Relaxed structures: Hf2InC

In Hf2InC, every In atom was replaced by Sn or Pb. Each began in the structure of Hf2InC, and the atoms and the lattice relaxed within its symmetry.

Hf2PbC (P63/mmc), relaxed in PBE:
{"group": "P6_3/mmc", "cell": {"a": 3.379, "c": 14.748}, "sites": [["C", "2a", 0, 0, 0], ["Hf", "4f", "1/3", "2/3", 0.0812], ["Pb", "2d", "1/3", "2/3", 0.75]]}

Hf2PbC (P63/mmc), held on the lattice of Hf2InC, relaxed in PBE:
{"group": "P6_3/mmc", "cell": {"a": 3.327, "c": 14.89}, "sites": [["C", "2a", 0, 0, 0], ["Hf", "4f", "1/3", "2/3", 0.082], ["Pb", "2d", "1/3", "2/3", 0.75]]}
